Relaxed structures: HfSn4S2Se8

In HfSn4S2Se8, one Sn atom in 12 (site 2 of 4) was replaced by Ti, Fe or Pb. All runs used one cell of 45 atoms, in which the atoms and the lattice relaxed.

HfSn4S2Se8 (P3m1), relaxed in r2SCAN+rVV10 (our DFT code):
{"group": "P3m1", "cell": {"a": 3.778, "c": 30.848}, "sites": [["Hf", "1a", 0, 0, 0.0049], ["S", "1b", "1/3", "2/3", 0.1528], ["S", "1c", "2/3", "1/3", 0.2451], ["Se", "1b", "1/3", "2/3", 0.3432], ["Se", "1b", "1/3", "2/3", 0.5472], ["Se", "1b", "1/3", "2/3", 0.751], ["Se", "1b", "1/3", "2/3", 0.9547], ["Se", "1c", "2/3", "1/3", 0.0551], ["Se", "1c", "2/3", "1/3", 0.4463], ["Se", "1c", "2/3", "1/3", 0.6503], ["Se", "1c", "2/3", "1/3", 0.8541], ["Sn", "1a", 0, 0, 0.199], ["Sn", "1a", 0, 0, 0.3947], ["Sn", "1a", 0, 0, 0.5988], ["Sn", "1a", 0, 0, 0.8026]]}

HfSn4S2Se8 (P3m1), relaxed in vdW-DF2 (VASP):
{"group": "P3m1", "cell": {"a": 3.966, "c": 31.567}, "sites": [["Hf", "1a", 0, 0, 0.0061], ["S", "1b", "1/3", "2/3", 0.1535], ["S", "1c", "2/3", "1/3", 0.2463], ["Se", "1b", "1/3", "2/3", 0.3417], ["Se", "1b", "1/3", "2/3", 0.5459], ["Se", "1b", "1/3", "2/3", 0.7497], ["Se", "1b", "1/3", "2/3", 0.9571], ["Se", "1c", "2/3", "1/3", 0.0549], ["Se", "1c", "2/3", "1/3", 0.4462], ["Se", "1c", "2/3", "1/3", 0.6505], ["Se", "1c", "2/3", "1/3", 0.8543], ["Sn", "1a", 0, 0, 0.1999], ["Sn", "1a", 0, 0, 0.3939], ["Sn", "1a", 0, 0, 0.5982], ["Sn", "1a", 0, 0, 0.802]]}

Ti substituting for Sn (site 2 of 4) in HfSn4S2Se8 (P3m1), 1 in 12, relaxed in r2SCAN+rVV10 (our DFT code):
{"group": "P31m", "cell": {"a": 6.527, "c": 30.781}, "sites": [["Hf", "1a", 0, 0, 0.0053], ["Hf", "2b", "1/3", "2/3", 0.0053], ["S", "3c", 0, 0.3338, 0.2465], ["S", "3c", 0, 0.667, 0.1537], ["Se", "3c", 0, 0.3279, 0.4451], ["Se", "3c", 0, 0.3333, 0.8539], ["Se", "3c", 0, 0.3333, 0.0557], ["Se", "3c", 0, 0.3334, 0.6491], ["Se", "3c", 0, 0.6666, 0.7503], ["Se", "3c", 0, 0.6667, 0.9548], ["Se", "3c", 0, 0.6668, 0.5455], ["Se", "3c", 0, 0.6867, 0.3451], ["Sn", "1a", 0, 0, 0.2002], ["Sn", "1a", 0, 0, 0.5974], ["Sn", "1a", 0, 0, 0.8021], ["Sn", "2b", "1/3", "2/3", 0.2], ["Sn", "2b", "1/3", "2/3", 0.3915], ["Sn", "2b", "1/3", "2/3", 0.5973], ["Sn", "2b", "1/3", "2/3", 0.8022], ["Ti", "1a", 0, 0, 0.4027]]}

Ti substituting for Sn (site 2 of 4) in HfSn4S2Se8 (P3m1), 1 in 12, relaxed in rVV10 (our DFT code):
{"group": "P31m", "cell": {"a": 6.674, "c": 30.179}, "sites": [["Hf", "1a", 0, 0, 0.0064], ["Hf", "2b", "1/3", "2/3", 0.0064], ["S", "3c", 0, 0.3341, 0.2499], ["S", "3c", 0, 0.6672, 0.1534], ["Se", "3c", 0, 0.3234, 0.446], ["Se", "3c", 0, 0.3329, 0.651], ["Se", "3c", 0, 0.3332, 0.8554], ["Se", "3c", 0, 0.3333, 0.0581], ["Se", "3c", 0, 0.6662, 0.5427], ["Se", "3c", 0, 0.6665, 0.7471], ["Se", "3c", 0, 0.6667, 0.9545], ["Se", "3c", 0, 0.6922, 0.3418], ["Sn", "1a", 0, 0, 0.2018], ["Sn", "1a", 0, 0, 0.5967], ["Sn", "1a", 0, 0, 0.8012], ["Sn", "2b", "1/3", "2/3", 0.2015], ["Sn", "2b", "1/3", "2/3", 0.389], ["Sn", "2b", "1/3", "2/3", 0.5969], ["Sn", "2b", "1/3", "2/3", 0.8013], ["Ti", "1a", 0, 0, 0.4037]]}

Ti substituting for Sn (site 2 of 4) in HfSn4S2Se8 (P3m1), 1 in 12, relaxed in vdW-DF2 (VASP):
{"group": "P31m", "cell": {"a": 6.846, "c": 31.5}, "sites": [["Hf", "1a", 0, 0, 0.0069], ["Hf", "2b", "1/3", "2/3", 0.0069], ["S", "3c", 0, 0.3337, 0.2476], ["S", "3c", 0, 0.6671, 0.1544], ["Se", "3c", 0, 0.3205, 0.4436], ["Se", "3c", 0, 0.333, 0.6496], ["Se", "3c", 0, 0.3333, 0.8545], ["Se", "3c", 0, 0.3333, 0.056], ["Se", "3c", 0, 0.6662, 0.5445], ["Se", "3c", 0, 0.6666, 0.7495], ["Se", "3c", 0, 0.6667, 0.9576], ["Se", "3c", 0, 0.6918, 0.3426], ["Sn", "1a", 0, 0, 0.2011], ["Sn", "1a", 0, 0, 0.5969], ["Sn", "1a", 0, 0, 0.802], ["Sn", "2b", "1/3", "2/3", 0.201], ["Sn", "2b", "1/3", "2/3", 0.3876], ["Sn", "2b", "1/3", "2/3", 0.5971], ["Sn", "2b", "1/3", "2/3", 0.802], ["Ti", "1a", 0, 0, 0.4039]]}

Fe substituting for Sn (site 2 of 4) in HfSn4S2Se8 (P3m1), 1 in 12, spin-polarized, relaxed in r2SCAN+rVV10 (our DFT code):
{"group": "P31m", "cell": {"a": 6.519, "c": 30.578}, "sites": [["Fe", "1a", 0, 0, 0.395], ["Hf", "1a", 0, 0, 0.0062], ["Hf", "2b", "1/3", "2/3", 0.0061], ["S", "3c", 0, 0.3356, 0.2493], ["S", "3c", 0, 0.6682, 0.1558], ["Se", "3c", 0, 0.3024, 0.4428], ["Se", "3c", 0, 0.3314, 0.6472], ["Se", "3c", 0, 0.3333, 0.8536], ["Se", "3c", 0, 0.3334, 0.0569], ["Se", "3c", 0, 0.664, 0.5428], ["Se", "3c", 0, 0.6666, 0.7492], ["Se", "3c", 0, 0.6667, 0.9553], ["Se", "3c", 0, 0.6977, 0.347], ["Sn", "1a", 0, 0, 0.203], ["Sn", "1a", 0, 0, 0.5943], ["Sn", "1a", 0, 0, 0.8014], ["Sn", "2b", "1/3", "2/3", 0.2022], ["Sn", "2b", "1/3", "2/3", 0.3948], ["Sn", "2b", "1/3", "2/3", 0.5954], ["Sn", "2b", "1/3", "2/3", 0.8014]]}

Fe substituting for Sn (site 2 of 4) in HfSn4S2Se8 (P3m1), 1 in 12, spin-polarized, relaxed in rVV10 (our DFT code):
{"group": "P31m", "cell": {"a": 6.678, "c": 29.762}, "sites": [["Fe", "1a", 0, 0, 0.3994], ["Hf", "1a", 0, 0, 0.0072], ["Hf", "2b", "1/3", "2/3", 0.007], ["S", "3c", 0, 0.3373, 0.2545], ["S", "3c", 0, 0.6696, 0.1566], ["Se", "3c", 0, 0.3003, 0.446], ["Se", "3c", 0, 0.33, 0.6468], ["Se", "3c", 0, 0.3331, 0.854], ["Se", "3c", 0, 0.3335, 0.0594], ["Se", "3c", 0, 0.6622, 0.5368], ["Se", "3c", 0, 0.6664, 0.7443], ["Se", "3c", 0, 0.6668, 0.9545], ["Se", "3c", 0, 0.705, 0.347], ["Sn", "1a", 0, 0, 0.2063], ["Sn", "1a", 0, 0, 0.5907], ["Sn", "1a", 0, 0, 0.7992], ["Sn", "2b", "1/3", "2/3", 0.205], ["Sn", "2b", "1/3", "2/3", 0.3948], ["Sn", "2b", "1/3", "2/3", 0.5925], ["Sn", "2b", "1/3", "2/3", 0.7993]]}

Fe substituting for Sn (site 2 of 4) in HfSn4S2Se8 (P3m1), 1 in 12, spin-polarized, relaxed in vdW-DF2 (VASP):
{"group": "P31m", "cell": {"a": 6.841, "c": 31.223}, "sites": [["Fe", "1a", 0, 0, 0.3981], ["Hf", "1a", 0, 0, 0.0076], ["Hf", "2b", "1/3", "2/3", 0.0075], ["S", "3c", 0, 0.3363, 0.2514], ["S", "3c", 0, 0.6688, 0.1572], ["Se", "3c", 0, 0.2997, 0.4437], ["Se", "3c", 0, 0.3311, 0.6458], ["Se", "3c", 0, 0.3333, 0.8531], ["Se", "3c", 0, 0.3335, 0.0571], ["Se", "3c", 0, 0.6635, 0.5396], ["Se", "3c", 0, 0.6665, 0.7471], ["Se", "3c", 0, 0.6668, 0.9577], ["Se", "3c", 0, 0.7041, 0.3474], ["Sn", "1a", 0, 0, 0.2047], ["Sn", "1a", 0, 0, 0.592], ["Sn", "1a", 0, 0, 0.8002], ["Sn", "2b", "1/3", "2/3", 0.204], ["Sn", "2b", "1/3", "2/3", 0.3941], ["Sn", "2b", "1/3", "2/3", 0.5932], ["Sn", "2b", "1/3", "2/3", 0.8002]]}

Pb substituting for Sn (site 2 of 4) in HfSn4S2Se8 (P3m1), 1 in 12, relaxed in r2SCAN+rVV10 (our DFT code):
{"group": "P31m", "cell": {"a": 6.561, "c": 30.809}, "sites": [["Hf", "1a", 0, 0, 0.0047], ["Hf", "2b", "1/3", "2/3", 0.0047], ["Pb", "1a", 0, 0, 0.395], ["S", "3c", 0, 0.333, 0.2447], ["S", "3c", 0, 0.6664, 0.1525], ["Se", "3c", 0, 0.3333, 0.0548], ["Se", "3c", 0, 0.3334, 0.8542], ["Se", "3c", 0, 0.3336, 0.6507], ["Se", "3c", 0, 0.3444, 0.4477], ["Se", "3c", 0, 0.656, 0.3422], ["Se", "3c", 0, 0.6667, 0.9546], ["Se", "3c", 0, 0.6667, 0.7511], ["Se", "3c", 0, 0.667, 0.5476], ["Sn", "1a", 0, 0, 0.1985], ["Sn", "1a", 0, 0, 0.5992], ["Sn", "1a", 0, 0, 0.8027], ["Sn", "2b", "1/3", "2/3", 0.1986], ["Sn", "2b", "1/3", "2/3", 0.3949], ["Sn", "2b", "1/3", "2/3", 0.5991], ["Sn", "2b", "1/3", "2/3", 0.8027]]}

Pb substituting for Sn (site 2 of 4) in HfSn4S2Se8 (P3m1), 1 in 12, relaxed in rVV10 (our DFT code):
{"group": "P31m", "cell": {"a": 6.713, "c": 30.199}, "sites": [["Hf", "1a", 0, 0, 0.0057], ["Hf", "2b", "1/3", "2/3", 0.0057], ["Pb", "1a", 0, 0, 0.3946], ["S", "3c", 0, 0.3328, 0.2481], ["S", "3c", 0, 0.6662, 0.1522], ["Se", "3c", 0, 0.3333, 0.0571], ["Se", "3c", 0, 0.3334, 0.8554], ["Se", "3c", 0, 0.3338, 0.6521], ["Se", "3c", 0, 0.3461, 0.4496], ["Se", "3c", 0, 0.6557, 0.3392], ["Se", "3c", 0, "2/3", 0.9543], ["Se", "3c", 0, 0.6668, 0.7477], ["Se", "3c", 0, 0.6672, 0.5443], ["Sn", "1a", 0, 0, 0.2], ["Sn", "1a", 0, 0, 0.5984], ["Sn", "1a", 0, 0, 0.8016], ["Sn", "2b", "1/3", "2/3", 0.2001], ["Sn", "2b", "1/3", "2/3", 0.3942], ["Sn", "2b", "1/3", "2/3", 0.5982], ["Sn", "2b", "1/3", "2/3", 0.8016]]}

Pb substituting for Sn (site 2 of 4) in HfSn4S2Se8 (P3m1), 1 in 12, relaxed in vdW-DF2 (VASP):
{"group": "P31m", "cell": {"a": 6.889, "c": 31.533}, "sites": [["Hf", "1a", 0, 0, 0.0065], ["Hf", "2b", "1/3", "2/3", 0.0065], ["Pb", "1a", 0, 0, 0.3937], ["S", "3c", 0, 0.333, 0.2463], ["S", "3c", 0, 0.6663, 0.1536], ["Se", "3c", 0, 0.3333, 0.0553], ["Se", "3c", 0, 0.3334, 0.8543], ["Se", "3c", 0, 0.3337, 0.6501], ["Se", "3c", 0, 0.3465, 0.4473], ["Se", "3c", 0, 0.6547, 0.3401], ["Se", "3c", 0, 0.6667, 0.9577], ["Se", "3c", 0, 0.6667, 0.7498], ["Se", "3c", 0, 0.667, 0.5456], ["Sn", "1a", 0, 0, 0.1999], ["Sn", "1a", 0, 0, 0.5979], ["Sn", "1a", 0, 0, 0.8021], ["Sn", "2b", "1/3", "2/3", 0.1999], ["Sn", "2b", "1/3", "2/3", 0.3936], ["Sn", "2b", "1/3", "2/3", 0.5978], ["Sn", "2b", "1/3", "2/3", 0.8021]]}
